Relaxed structures: Co2Pd2Ni3

Films of Co2Pd2Ni3 were cut with (010) or (110) faces. Each has the bulk's composition, and bare surfaces. Indices refer to the conventional cell of the ordered crystal (Imm2). The in-plane lattice was held at the bulk's, and all atoms relaxed.

The (010) surface of Co2Pd2Ni3 (Imm2), 8.8 Å film, spin-polarized, relaxed in r2SCAN:
35
Lattice="18.1224 0 0 0 2.5813 0 0 0 20.0663" pbc="T T F"
Pd 3.873 1.291 6.413
Pd 16.854 1.291 6.394
Ni 6.425 1.291 6.498
Co 9.153 1.291 6.488
Ni 11.56 1.291 6.518
Co 14.256 1.291 6.522
Ni 1.292 1.291 6.594
Co 0.074 0 8.211
Ni 2.515 0 8.205
Co 5.208 0 8.204
Pd 7.784 0 8.23
Ni 10.354 0 8.24
Ni 15.521 0 8.205
Pd 12.918 0 8.264
Ni 1.297 1.291 10.033
Pd 3.848 1.291 10.033
Ni 6.389 1.291 10.033
Co 9.164 1.291 10.033
Ni 11.523 1.291 10.033
Co 14.351 1.291 10.033
Pd 16.869 1.291 10.033
Pd 7.784 0 11.837
Ni 10.354 0 11.826
Pd 12.918 0 11.802
Co 0.074 0 11.856
Ni 2.515 0 11.861
Co 5.208 0 11.862
Ni 15.521 0 11.861
Ni 1.292 1.291 13.472
Ni 11.56 1.291 13.548
Co 14.256 1.291 13.544
Ni 6.425 1.291 13.568
Co 9.153 1.291 13.579
Pd 3.873 1.291 13.653
Pd 16.854 1.291 13.672

The (010) surface of Co2Pd2Ni3 (Imm2), 8.8 Å film, spin-polarized, relaxed in PBEsol:
35
Lattice="18.0592 0 0 0 2.5728 0 0 0 20.0663" pbc="T T F"
Pd 3.856 1.286 6.502
Pd 16.77 1.286 6.466
Ni 1.273 1.286 6.644
Ni 6.416 1.286 6.56
Co 9.175 1.286 6.571
Ni 11.515 1.286 6.552
Co 14.21 1.286 6.559
Co 0.066 0 8.245
Ni 2.494 0 8.249
Co 5.219 0 8.232
Ni 15.429 0 8.231
Pd 7.772 0 8.253
Ni 10.313 0 8.274
Pd 12.883 0 8.273
Ni 1.273 1.286 10.033
Pd 3.853 1.286 10.033
Ni 6.379 1.286 10.033
Co 9.129 1.286 10.033
Ni 11.506 1.286 10.033
Co 14.27 1.286 10.033
Pd 16.787 1.286 10.033
Co 0.066 0 11.822
Ni 2.494 0 11.817
Co 5.219 0 11.834
Pd 7.772 0 11.813
Ni 10.313 0 11.792
Pd 12.883 0 11.794
Ni 15.429 0 11.835
Ni 1.273 1.286 13.422
Ni 6.416 1.286 13.507
Co 9.175 1.286 13.496
Ni 11.515 1.286 13.515
Co 14.21 1.286 13.507
Pd 3.856 1.286 13.565
Pd 16.77 1.286 13.6

The (110) surface of Co2Pd2Ni3 (Imm2), 10.4 Å film, spin-polarized, relaxed in r2SCAN:
35
Lattice="4.4242 0 0 -2.2121 9.0612 0 0 0 21.3192" pbc="T T F"
Pd 0.619 1.26 6.352
Pd 2.829 5.216 6.364
Ni 2.774 2.641 6.548
Co 0.547 3.802 6.565
Ni 0.537 6.611 6.554
Ni -1.674 7.739 6.607
Co 0.564 8.992 6.576
Co -0.903 3.836 8.521
Pd 1.338 5.2 8.547
Pd 3.566 1.278 8.57
Ni 1.32 2.627 8.562
Ni -0.897 6.555 8.554
Ni 1.306 7.773 8.614
Co -0.898 8.98 8.552
Pd 2.037 1.257 10.66
Ni -0.175 2.656 10.66
Co 2.037 3.828 10.66
Pd -0.175 5.203 10.66
Ni 2.037 6.561 10.66
Ni -0.175 7.744 10.66
Co 2.037 8.957 10.66
Pd 0.508 1.278 12.749
Ni -1.656 7.773 12.705
Ni 2.754 2.627 12.757
Co 0.553 3.836 12.798
Pd 2.736 5.2 12.773
Ni 0.547 6.555 12.765
Co 0.548 8.98 12.767
Ni 1.324 7.739 14.712
Co -0.914 8.992 14.743
Ni 1.3 2.641 14.771
Co -0.897 3.802 14.754
Ni -0.887 6.611 14.765
Pd 3.455 1.26 14.967
Pd 1.245 5.216 14.955

The (110) surface of Co2Pd2Ni3 (Imm2), 10.4 Å film, spin-polarized, relaxed in PBEsol:
35
Lattice="4.3706 0 0 -2.1853 9.0296 0 0 0 21.3192" pbc="T T F"
Pd 0.657 1.263 6.399
Pd 2.846 5.184 6.412
Ni 2.798 2.633 6.563
Co 0.604 3.794 6.594
Ni 0.592 6.566 6.582
Ni -1.595 7.734 6.631
Co 0.592 8.92 6.621
Co -0.857 3.826 8.542
Pd 3.541 1.278 8.575
Ni 1.329 2.625 8.574
Pd 1.35 5.178 8.571
Ni -0.863 6.535 8.591
Ni 1.316 7.755 8.628
Co -0.858 8.938 8.561
Pd 2.012 1.266 10.66
Ni -0.173 2.653 10.66
Co 2.012 3.807 10.66
Pd -0.173 5.174 10.66
Ni 2.012 6.546 10.66
Ni -0.173 7.757 10.66
Co 2.012 8.935 10.66
Pd 0.484 1.278 12.744
Ni 2.696 2.625 12.746
Pd 2.675 5.178 12.749
Ni 0.518 6.535 12.728
Ni -1.661 7.755 12.692
Co 0.511 3.826 12.777
Co 0.512 8.938 12.759
Co 3.421 3.794 14.726
Ni -0.937 6.566 14.737
Ni 1.249 7.734 14.688
Co -0.938 8.92 14.698
Ni 1.227 2.633 14.756
Pd 3.368 1.263 14.92
Pd 1.179 5.184 14.907
